Relaxed structures: InGa2BAs4

In InGa2BAs4, one In atom in 4 was replaced by Zn or Hg. All runs used one cell of 32 atoms, in which the atoms and the lattice relaxed.

InGa2BAs4 (R3m), relaxed in HSE06:
{"group": "R3m", "cell": {"a": 3.939, "c": 39.125}, "sites": [["As", "3a", 0, 0, 0.0666], ["As", "3a", 0, 0, 0.3151], ["As", "3a", 0, 0, 0.5638], ["As", "3a", 0, 0, 0.8018], ["B", "3a", 0, 0, 0.7493], ["Ga", "3a", 0, 0, 0.0038], ["Ga", "3a", 0, 0, 0.2526], ["In", "3a", 0, 0, 0.4971]]}

InGa2BAs4 (R3m), relaxed in HSE12s:
{"group": "R3m", "cell": {"a": 3.935, "c": 39.077}, "sites": [["As", "3a", 0, 0, 0.1982], ["As", "3a", 0, 0, 0.4362], ["As", "3a", 0, 0, 0.6849], ["As", "3a", 0, 0, 0.9334], ["B", "3a", 0, 0, 0.2506], ["Ga", "3a", 0, 0, 0.7474], ["Ga", "3a", 0, 0, 0.9962], ["In", "3a", 0, 0, 0.503]]}

Zn substituting for In in InGa2BAs4 (R3m), 1 in 4, relaxed in r2SCAN:
{"group": "R3m", "cell": {"a": 7.8, "c": 39.015}, "sites": [["As", "3a", 0, 0, 0.0671], ["As", "3a", 0, 0, 0.315], ["As", "3a", 0, 0, 0.5599], ["As", "3a", 0, 0, 0.8019], ["As", "9b", 0.0004, 0.5002, 0.3146], ["As", "9b", 0.0009, 0.5004, 0.564], ["As", "9b", 0.1667, 0.3334, 0.3997], ["As", "9b", 0.1764, 0.3528, 0.1358], ["B", "3a", 0, 0, 0.7495], ["B", "9b", 0.1671, 0.3341, 0.0836], ["Ga", "3a", 0, 0, 0.0038], ["Ga", "3a", 0, 0, 0.2526], ["Ga", "9b", 0.007, 0.5035, 0.2519], ["Ga", "9b", 0.167, 0.334, 0.337], ["In", "9b", 0.1698, 0.3396, 0.8308], ["Zn", "3a", 0, 0, 0.4976]]}

Zn substituting for In in InGa2BAs4 (R3m), 1 in 4, relaxed in PBEsol:
{"group": "R3m", "cell": {"a": 7.763, "c": 38.973}, "sites": [["As", "3a", 0, 0, 0.0674], ["As", "3a", 0, 0, 0.3151], ["As", "3a", 0, 0, 0.5596], ["As", "3a", 0, 0, 0.8017], ["As", "9b", 0.0003, 0.5002, 0.3146], ["As", "9b", 0.001, 0.5005, 0.5638], ["As", "9b", 0.1667, 0.3334, 0.4], ["As", "9b", 0.1771, 0.3542, 0.1356], ["B", "3a", 0, 0, 0.7494], ["B", "9b", 0.1671, 0.3341, 0.0833], ["Ga", "3a", 0, 0, 0.0042], ["Ga", "3a", 0, 0, 0.2527], ["Ga", "9b", 0.0073, 0.5036, 0.252], ["Ga", "9b", 0.167, 0.3341, 0.3373], ["In", "9b", 0.1703, 0.3405, 0.8308], ["Zn", "3a", 0, 0, 0.4977]]}

Zn substituting for In in InGa2BAs4 (R3m), 1 in 4, relaxed in HSE06:
{"group": "R3m", "cell": {"a": 7.798, "c": 39.107}, "sites": [["As", "3a", 0, 0, 0.185], ["As", "3a", 0, 0, 0.4327], ["As", "3a", 0, 0, 0.6982], ["As", "3a", 0, 0, 0.9397], ["As", "9b", 0.0001, 0.5001, 0.4334], ["As", "9b", 0.019, 0.5095, 0.6977], ["As", "9b", 0.1667, 0.3335, 0.5187], ["As", "9b", 0.1671, 0.3342, 0.2696], ["B", "3a", 0, 0, 0.7505], ["B", "9b", 0.0005, 0.5003, 0.7499], ["Ga", "3a", 0, 0, 0.2475], ["Ga", "3a", 0, 0, 0.4959], ["Ga", "9b", 0.0006, 0.5003, 0.4961], ["Ga", "9b", 0.1698, 0.3397, 0.5813], ["In", "9b", 0.0063, 0.5032, 0.0027], ["Zn", "3a", 0, 0, 0.0021]]}

Zn substituting for In in InGa2BAs4 (R3m), 1 in 4, relaxed in HSE12s:
{"group": "R3m", "cell": {"a": 7.792, "c": 39.07}, "sites": [["As", "3a", 0, 0, 0.1982], ["As", "3a", 0, 0, 0.4395], ["As", "3a", 0, 0, 0.685], ["As", "3a", 0, 0, 0.9328], ["As", "9b", 0.0002, 0.5001, 0.9334], ["As", "9b", 0.0185, 0.5092, 0.1977], ["As", "9b", 0.1667, 0.3334, 0.0187], ["As", "9b", 0.1671, 0.3342, 0.7697], ["B", "3a", 0, 0, 0.2504], ["B", "9b", 0.0004, 0.5002, 0.2498], ["Ga", "3a", 0, 0, 0.7475], ["Ga", "3a", 0, 0, 0.996], ["Ga", "9b", 0.0006, 0.5003, 0.9962], ["Ga", "9b", 0.1697, 0.3394, 0.0813], ["In", "9b", 0.0062, 0.5031, 0.5027], ["Zn", "3a", 0, 0, 0.502]]}

Hg substituting for In in InGa2BAs4 (R3m), 1 in 4, relaxed in r2SCAN:
{"group": "R3m", "cell": {"a": 7.83, "c": 39.335}, "sites": [["As", "3a", 0, 0, 0.0664], ["As", "3a", 0, 0, 0.3147], ["As", "3a", 0, 0, 0.5659], ["As", "3a", 0, 0, 0.8013], ["As", "9b", 0.0002, 0.5001, 0.5635], ["As", "9b", 0.167, 0.334, 0.3992], ["As", "9b", 0.1676, 0.3352, 0.6484], ["As", "9b", 0.1707, 0.3415, 0.1343], ["B", "3a", 0, 0, 0.749], ["B", "9b", 0.0005, 0.5002, 0.7493], ["Ga", "3a", 0, 0, 0.0043], ["Ga", "3a", 0, 0, 0.2525], ["Ga", "9b", 0.1668, 0.3336, 0.3368], ["Ga", "9b", 0.1673, 0.3346, 0.5863], ["Hg", "3a", 0, 0, 0.502], ["In", "9b", 0.1681, 0.3363, 0.8303]]}

Hg substituting for In in InGa2BAs4 (R3m), 1 in 4, relaxed in PBEsol:
{"group": "R3m", "cell": {"a": 7.794, "c": 39.276}, "sites": [["As", "3a", 0, 0, 0.0656], ["As", "3a", 0, 0, 0.301], ["As", "3a", 0, 0, 0.5668], ["As", "3a", 0, 0, 0.8147], ["As", "9b", 0.0002, 0.5001, 0.0633], ["As", "9b", 0.167, 0.3339, 0.8995], ["As", "9b", 0.1677, 0.3353, 0.1484], ["As", "9b", 0.1713, 0.3426, 0.634], ["B", "3a", 0, 0, 0.2488], ["B", "9b", 0.0002, 0.5001, 0.249], ["Ga", "3a", 0, 0, 0.5047], ["Ga", "3a", 0, 0, 0.7525], ["Ga", "9b", 0.1668, 0.3337, 0.8371], ["Ga", "9b", 0.1673, 0.3347, 0.0864], ["Hg", "3a", 0, 0, 0.0019], ["In", "9b", 0.1683, 0.3366, 0.3303]]}

Hg substituting for In in InGa2BAs4 (R3m), 1 in 4, relaxed in HSE06:
{"group": "R3m", "cell": {"a": 7.828, "c": 39.378}, "sites": [["As", "3a", 0, 0, 0.0666], ["As", "3a", 0, 0, 0.3147], ["As", "3a", 0, 0, 0.5655], ["As", "3a", 0, 0, 0.8013], ["As", "9b", 0.0003, 0.5001, 0.5633], ["As", "9b", 0.167, 0.334, 0.3995], ["As", "9b", 0.1675, 0.3351, 0.6484], ["As", "9b", 0.1705, 0.3409, 0.1343], ["B", "3a", 0, 0, 0.7491], ["B", "9b", 0.0003, 0.5002, 0.7493], ["Ga", "3a", 0, 0, 0.0044], ["Ga", "3a", 0, 0, 0.2524], ["Ga", "9b", 0.1668, 0.3336, 0.337], ["Ga", "9b", 0.1671, 0.3342, 0.5862], ["Hg", "3a", 0, 0, 0.5015], ["In", "9b", 0.168, 0.336, 0.8302]]}

Hg substituting for In in InGa2BAs4 (R3m), 1 in 4, relaxed in HSE12s:
{"group": "R3m", "cell": {"a": 7.821, "c": 39.33}, "sites": [["As", "3a", 0, 0, 0.1987], ["As", "3a", 0, 0, 0.4346], ["As", "3a", 0, 0, 0.6853], ["As", "3a", 0, 0, 0.9334], ["As", "9b", 0.0006, 0.5003, 0.9338], ["As", "9b", 0.0017, 0.5008, 0.685], ["As", "9b", 0.0071, 0.5036, 0.199], ["As", "9b", 0.1668, 0.3336, 0.77], ["B", "3a", 0, 0, 0.2509], ["B", "9b", 0.1669, 0.3337, 0.584], ["Ga", "3a", 0, 0, 0.7477], ["Ga", "3a", 0, 0, 0.9956], ["Ga", "9b", 0.0003, 0.5001, 0.9964], ["Ga", "9b", 0.0007, 0.5003, 0.7471], ["Hg", "3a", 0, 0, 0.4986], ["In", "9b", 0.0025, 0.5012, 0.5031]]}
